Relaxed structures: Ga2TeSe

One point defect at a time was put into Ga2TeSe: Se vacancy; Ga-on-Te antisite; Ga interstitial. The perfect cell has 32 atoms. Its lattice was held, and the atoms relaxed.

A neutral Se vacancy in Ga2TeSe (P63mc), 32-atom cell, relaxed in PBE+D3(BJ) (GPAW):
31
Lattice="7.8699 0 0 -3.935 6.8156 0 0 0 16.2826" pbc="T T T"
Se 1.966 1.122 1.697
Se 5.889 1.126 1.706
Se -0.011 4.547 1.697
Se 3.936 4.543 1.716
Ga -0.002 2.269 2.8
Ga 3.924 2.263 2.828
Ga -1.967 5.678 2.838
Ga 1.956 5.672 2.828
Ga 0.001 2.271 5.245
Ga 3.922 2.263 5.279
Ga -1.959 5.683 5.291
Ga 1.955 5.671 5.279
Te 1.946 1.143 6.631
Te 5.911 1.139 6.603
Te -0.003 4.519 6.631
Te 3.933 4.541 6.604
Se 3.985 2.325 9.753
Se 2.04 5.693 9.753
Se -1.828 5.758 9.912
Ga 1.732 1.523 10.753
Ga 0.219 4.144 10.753
Ga 4.076 4.623 10.87
Ga 5.464 0.881 11.09
Ga 1.955 1.226 13.243
Ga 0.074 4.486 13.243
Ga 3.974 4.564 13.31
Ga 5.881 1.122 13.504
Te -1.879 5.729 14.532
Te -0.006 2.266 14.738
Te 3.891 2.328 14.715
Te 1.996 5.611 14.715

A neutral Ga-on-Te antisite in Ga2TeSe (P63mc), 32-atom cell, spin-polarized, relaxed in PBE+D3(BJ) (GPAW):
{"group": "P3m1", "cell": {"a": 7.87, "c": 16.283}, "sites": [["Ga", "1a", 0, 0, 0.3641], ["Ga", "1a", 0, 0, 0.6738], ["Ga", "1a", 0, 0, 0.8239], ["Ga", "1b", "1/3", "2/3", 0.173], ["Ga", "1b", "1/3", "2/3", 0.324], ["Ga", "3d", 0.3397, 0.1699, 0.1736], ["Ga", "3d", 0.3467, 0.1733, 0.3252], ["Ga", "3d", 0.5005, 0.0009, 0.6722], ["Ga", "3d", 0.5005, 0.001, 0.8227], ["Se", "1a", 0, 0, 0.1084], ["Se", "1b", "1/3", "2/3", 0.6048], ["Se", "3d", 0.0032, 0.5016, 0.1028], ["Se", "3d", 0.3306, 0.1653, 0.6034], ["Te", "1b", "1/3", "2/3", 0.9044], ["Te", "3d", 0.0025, 0.5013, 0.4097], ["Te", "3d", 0.3339, 0.167, 0.9055]]}

A neutral Ga interstitial in Ga2TeSe (P63mc), 32-atom cell, relaxed in PBE+D3(BJ) (GPAW):
{"group": "P3m1", "cell": {"a": 7.87, "c": 16.283}, "sites": [["Ga", "1a", 0, 0, 0.6581], ["Ga", "1a", 0, 0, 0.8077], ["Ga", "1b", "1/3", "2/3", 0.1783], ["Ga", "1b", "1/3", "2/3", 0.3289], ["Ga", "1c", "2/3", "1/3", 0.0081], ["Ga", "3d", 0.0022, 0.5011, 0.667], ["Ga", "3d", 0.0055, 0.5028, 0.8177], ["Ga", "3d", 0.3262, 0.1631, 0.1767], ["Ga", "3d", 0.3308, 0.1654, 0.3269], ["Se", "1a", 0, 0, 0.1033], ["Se", "1b", "1/3", "2/3", 0.598], ["Se", "3d", 0.0003, 0.5001, 0.1089], ["Se", "3d", 0.3382, 0.1691, 0.5977], ["Te", "1a", 0, 0, 0.4109], ["Te", "1b", "1/3", "2/3", 0.9052], ["Te", "3d", 0.3253, 0.1627, 0.8978], ["Te", "3d", 0.5009, 0.0019, 0.4089]]}
